Relaxed structures: Ti2TaCo3

Films of Ti2TaCo3 with (101) faces were cut to different thicknesses. Each has the bulk's composition, and bare surfaces. Indices refer to the conventional cell of the ordered crystal (P4/mmm). The in-plane lattice was held at the bulk's, and all atoms relaxed.

Ti2TaCo3 (P4/mmm), relaxed in r2SCAN:
{"group": "P4/mmm", "cell": {"a": 2.891, "c": 9.419}, "sites": [["Co", "1d", 0.5, 0.5, 0.5], ["Co", "2h", 0.5, 0.5, 0.1951], ["Ta", "1a", 0, 0, 0], ["Ti", "2g", 0, 0, 0.3386]]}

Ti2TaCo3 (P4/mmm), relaxed in r2SCAN+rVV10:
{"group": "P4/mmm", "cell": {"a": 2.882, "c": 9.397}, "sites": [["Co", "1d", 0.5, 0.5, 0.5], ["Co", "2h", 0.5, 0.5, 0.1948], ["Ta", "1a", 0, 0, 0], ["Ti", "2g", 0, 0, 0.3386]]}

The (101) surface of Ti2TaCo3 (P4/mmm), 5.5 Å film, relaxed in r2SCAN:
12
Lattice="9.8543 0 0 0 2.8902 0 0 0 17.6113" pbc="T T F"
Ti 5.773 0 6.659
Co 0.89 1.445 6.716
Ta 8.931 0 7.54
Co 4.267 1.445 7.637
Ti 2.259 0 8.046
Co 6.825 1.445 8.278
Co 0.476 1.445 9.334
Ti 5.042 0 9.566
Co 3.034 1.445 9.974
Ta 8.224 0 10.071
Co 6.411 1.445 10.896
Ti 1.527 0 10.953

The (101) surface of Ti2TaCo3 (P4/mmm), 5.5 Å film, relaxed in PBEsol:
12
Lattice="9.7755 0 0 0 2.8789 0 0 0 17.6113" pbc="T T F"
Ti 5.769 0 6.687
Co 0.889 1.439 6.711
Ta 8.846 0 7.509
Co 4.248 1.439 7.656
Ti 2.24 0 8.045
Co 6.793 1.439 8.312
Co 0.45 1.439 9.299
Ti 5.002 0 9.566
Co 2.995 1.439 9.955
Ta 8.172 0 10.102
Ti 1.473 0 10.924
Co 6.353 1.439 10.901

The (101) surface of Ti2TaCo3 (P4/mmm), 5.5 Å film, relaxed in r2SCAN+rVV10:
12
Lattice="9.8299 0 0 0 2.8817 0 0 0 17.6113" pbc="T T F"
Ti 5.768 0 6.66
Co 0.888 1.441 6.708
Ta 8.907 0 7.531
Co 4.259 1.441 7.641
Ti 2.253 0 8.046
Co 6.813 1.441 8.29
Co 0.47 1.441 9.321
Ti 5.03 0 9.565
Co 3.024 1.441 9.97
Ta 8.206 0 10.081
Co 6.395 1.441 10.903
Ti 1.514 0 10.952

The (101) surface of Ti2TaCo3 (P4/mmm), 8.2 Å film, relaxed in r2SCAN:
18
Lattice="9.8543 0 0 0 2.8902 0 0 0 20.3608" pbc="T T F"
Ti 5.845 0 6.53
Co 0.946 1.445 6.773
Co 4.254 1.445 7.519
Ta 8.952 0 7.644
Ti 2.264 0 8.113
Co 6.802 1.445 8.239
Ti 5.058 0 9.32
Co 0.502 1.445 9.318
Ta 8.152 0 10.18
Co 3.225 1.445 10.18
Ti 1.392 0 11.041
Co 5.948 1.445 11.043
Co 9.502 1.445 12.121
Ti 4.186 0 12.248
Ta 7.352 0 12.717
Co 2.195 1.445 12.842
Co 5.504 1.445 13.588
Ti 0.605 0 13.83

The (101) surface of Ti2TaCo3 (P4/mmm), 8.2 Å film, relaxed in PBEsol:
18
Lattice="9.7755 0 0 0 2.8789 0 0 0 20.3608" pbc="T T F"
Ti 5.834 0 6.554
Co 0.979 1.439 6.786
Co 4.232 1.439 7.525
Ta 8.898 0 7.648
Ti 2.255 0 8.131
Co 6.763 1.439 8.249
Ti 5.025 0 9.324
Co 0.492 1.439 9.319
Ta 8.087 0 10.18
Co 3.199 1.439 10.18
Ti 1.373 0 11.037
Co 5.906 1.439 11.042
Co 9.411 1.439 12.112
Ti 4.144 0 12.23
Ta 7.276 0 12.713
Co 2.166 1.439 12.836
Co 5.419 1.439 13.574
Ti 0.564 0 13.807

The (101) surface of Ti2TaCo3 (P4/mmm), 8.2 Å film, relaxed in r2SCAN+rVV10:
18
Lattice="9.8299 0 0 0 2.8817 0 0 0 20.3608" pbc="T T F"
Ti 5.836 0 6.532
Co 0.946 1.441 6.774
Co 4.242 1.441 7.522
Ta 8.928 0 7.647
Ti 2.257 0 8.118
Co 6.785 1.441 8.248
Ti 5.045 0 9.321
Co 0.501 1.441 9.32
Ta 8.132 0 10.18
Co 3.217 1.441 10.18
Ti 1.388 0 11.04
Co 5.933 1.441 11.041
Co 9.479 1.441 12.113
Ti 4.176 0 12.243
Ta 7.336 0 12.714
Co 2.192 1.441 12.838
Co 5.487 1.441 13.586
Ti 0.598 0 13.829

The (101) surface of Ti2TaCo3 (P4/mmm), 11.0 Å film, spin-polarized, relaxed in r2SCAN:
24
Lattice="9.8543 0 0 0 2.8902 0 0 0 23.1104" pbc="T T F"
Ti 6.077 0 6.444
Co 1.23 1.445 6.496
Ta 9.166 0 7.24
Co 4.372 1.445 7.432
Ti 2.323 0 8.118
Co 7.095 1.445 8.178
Ti 5.183 0 9.223
Co 0.357 1.445 9.187
Ta 8.192 0 10.113
Co 3.257 1.445 10.143
Ti 1.36 0 11.053
Co 6.169 1.445 11.101
Co 9.284 1.445 12.009
Ti 4.239 0 12.058
Ta 7.261 0 12.998
Co 2.341 1.445 12.968
Ti 0.416 0 13.887
Co 5.241 1.445 13.923
Co 8.358 1.445 14.932
Ti 3.275 0 14.992
Co 1.227 1.445 15.678
Ta 6.287 0 15.871
Co 4.368 1.445 16.614
Ti 9.376 0 16.666

The (101) surface of Ti2TaCo3 (P4/mmm), 11.0 Å film, spin-polarized, relaxed in PBEsol:
24
Lattice="9.7755 0 0 0 2.8789 0 0 0 23.1104" pbc="T T F"
Ti 5.859 0 6.526
Co 0.952 1.439 6.728
Co 4.24 1.439 7.495
Ta 8.919 0 7.656
Ti 2.224 0 8.117
Co 6.797 1.439 8.234
Ti 5.048 0 9.255
Co 0.503 1.439 9.366
Co 3.187 1.439 10.14
Ta 8.069 0 10.265
Co 5.898 1.439 11.036
Ti 1.383 0 11.073
Ti 4.171 0 12.037
Co 9.431 1.439 12.075
Ta 7.261 0 12.846
Co 2.367 1.439 12.971
Co 5.051 1.439 13.745
Ti 0.506 0 13.855
Co 8.533 1.439 14.877
Ti 3.33 0 14.993
Ta 6.41 0 15.455
Co 1.314 1.439 15.615
Co 4.601 1.439 16.383
Ti 9.47 0 16.585

The (101) surface of Ti2TaCo3 (P4/mmm), 11.0 Å film, spin-polarized, relaxed in r2SCAN+rVV10:
24
Lattice="9.8299 0 0 0 2.8817 0 0 0 23.1104" pbc="T T F"
Ti 6.073 0 6.453
Co 1.235 1.441 6.506
Ta 9.141 0 7.247
Co 4.362 1.441 7.441
Ti 2.319 0 8.128
Co 7.078 1.441 8.196
Ti 5.171 0 9.23
Co 0.358 1.441 9.193
Ta 8.173 0 10.119
Co 3.249 1.441 10.146
Ti 1.357 0 11.053
Co 6.151 1.441 11.102
Co 9.263 1.441 12.009
Ti 4.228 0 12.057
Ta 7.241 0 12.991
Co 2.335 1.441 12.965
Ti 0.414 0 13.88
Co 5.227 1.441 13.918
Co 8.337 1.441 14.914
Ti 3.265 0 14.983
Co 1.223 1.441 15.669
Ta 6.274 0 15.864
Co 4.349 1.441 16.605
Ti 9.342 0 16.657
